Relaxed structures: Rb2BaCd2Se4

In Rb2BaCd2Se4, a fraction x of the Se atoms was replaced by S. Every composition used one cell of 9 atoms with 4 of these sites, and the atoms and the lattice relaxed.

Rb2BaCd2Se4 (C2/m), relaxed in HSE06 (VASP):
{"group": "C2/m", "cell": {"a": 17.392, "b": 4.49, "c": 8.617, "beta": 112.27}, "sites": [["Ba", "2a", 0, 0, 0], ["Cd", "4i", 0.1722, 0.5, 0.9743], ["Rb", "4i", 0.1206, 0, 0.555], ["Se", "4i", 0.0222, 0.5, 0.7501], ["Se", "4i", 0.2115, 0, 0.1725]]}

Rb2BaCd2Se4 (C2/m), relaxed in r2SCAN (VASP):
{"group": "C2/m", "cell": {"a": 17.294, "b": 4.484, "c": 8.525, "beta": 111.7}, "sites": [["Ba", "2a", 0, 0, 0], ["Cd", "4i", 0.1722, 0.5, 0.9751], ["Rb", "4i", 0.122, 0, 0.5519], ["Se", "4i", 0.0231, 0.5, 0.7473], ["Se", "4i", 0.2114, 0, 0.1764]]}

Rb2BaCd2Se3S (Cm), relaxed in PBEsol (VASP):
{"group": "Cm", "cell": {"a": 16.918, "b": 4.396, "c": 8.555, "beta": 113.53}, "sites": [["Ba", "2a", 0.4941, 0.5, 0.9892], ["Cd", "2a", 0.1701, 0.5, 0.9752], ["Cd", "2a", 0.327, 0, 0.029], ["Rb", "2a", 0.1279, 0, 0.5626], ["Rb", "2a", 0.3816, 0.5, 0.4318], ["S", "2a", 0.2869, 0.5, 0.8448], ["Se", "2a", 0.0173, 0.5, 0.7373], ["Se", "2a", 0.2109, 0, 0.1785], ["Se", "2a", 0.4843, 0, 0.2516]]}

Rb2BaCd2Se3S (Cm), relaxed in r2SCAN (VASP):
{"group": "Cm", "cell": {"a": 17.188, "b": 4.453, "c": 8.703, "beta": 114.04}, "sites": [["Ba", "2a", 0.4945, 0.5, 0.9903], ["Cd", "2a", 0.1703, 0.5, 0.9741], ["Cd", "2a", 0.3269, 0, 0.0288], ["Rb", "2a", 0.1274, 0, 0.5615], ["Rb", "2a", 0.382, 0.5, 0.4332], ["S", "2a", 0.2862, 0.5, 0.8465], ["Se", "2a", 0.0174, 0.5, 0.7405], ["Se", "2a", 0.2118, 0, 0.1753], ["Se", "2a", 0.4835, 0, 0.2497]]}

Rb2BaCd2Se2S2 (Cm), relaxed in PBEsol (VASP):
{"group": "Cm", "cell": {"a": 16.837, "b": 4.355, "c": 8.325, "beta": 112.22}, "sites": [["Ba", "2a", 0.4957, 0.5, 0.9997], ["Cd", "2a", 0.1714, 0.5, 0.9769], ["Cd", "2a", 0.3276, 0, 0.0282], ["Rb", "2a", 0.1258, 0, 0.5504], ["Rb", "2a", 0.3828, 0.5, 0.4366], ["S", "2a", 0.2885, 0.5, 0.8397], ["S", "2a", 0.4767, 0, 0.2432], ["Se", "2a", 0.0203, 0.5, 0.7382], ["Se", "2a", 0.2111, 0, 0.1871]]}

Rb2BaCd2Se2S2 (Cm), relaxed in r2SCAN (VASP):
{"group": "Cm", "cell": {"a": 17.09, "b": 4.412, "c": 8.457, "beta": 112.61}, "sites": [["Ba", "2a", 0.4957, 0.5, 0.9997], ["Cd", "2a", 0.1715, 0.5, 0.9766], ["Cd", "2a", 0.3275, 0, 0.0283], ["Rb", "2a", 0.1255, 0, 0.5491], ["Rb", "2a", 0.3833, 0.5, 0.4377], ["S", "2a", 0.2877, 0.5, 0.8419], ["S", "2a", 0.4762, 0, 0.241], ["Se", "2a", 0.0207, 0.5, 0.741], ["Se", "2a", 0.2119, 0, 0.1847]]}

Rb2BaCd2SeS3 (Cm), relaxed in PBEsol (VASP):
{"group": "Cm", "cell": {"a": 16.693, "b": 4.323, "c": 8.435, "beta": 113.93}, "sites": [["Ba", "2a", 0.4992, 0.5, 0.9911], ["Cd", "2a", 0.1706, 0.5, 0.9708], ["Cd", "2a", 0.3279, 0, 0.0255], ["Rb", "2a", 0.1228, 0, 0.5696], ["Rb", "2a", 0.377, 0.5, 0.4407], ["S", "2a", 0.0186, 0.5, 0.749], ["S", "2a", 0.2116, 0, 0.1604], ["S", "2a", 0.2869, 0.5, 0.8335], ["Se", "2a", 0.4853, 0, 0.2594]]}

Rb2BaCd2SeS3 (Cm), relaxed in r2SCAN (VASP):
{"group": "Cm", "cell": {"a": 16.949, "b": 4.381, "c": 8.565, "beta": 114.27}, "sites": [["Ba", "2a", 0.0006, 0, 0.0082], ["Cd", "2a", 0.1722, 0.5, 0.9746], ["Cd", "2a", 0.3292, 0, 0.0297], ["Rb", "2a", 0.1227, 0, 0.5577], ["Rb", "2a", 0.3776, 0.5, 0.4319], ["S", "2a", 0.2136, 0, 0.1646], ["S", "2a", 0.2877, 0.5, 0.842], ["S", "2a", 0.4809, 0, 0.2486], ["Se", "2a", 0.0155, 0.5, 0.7429]]}
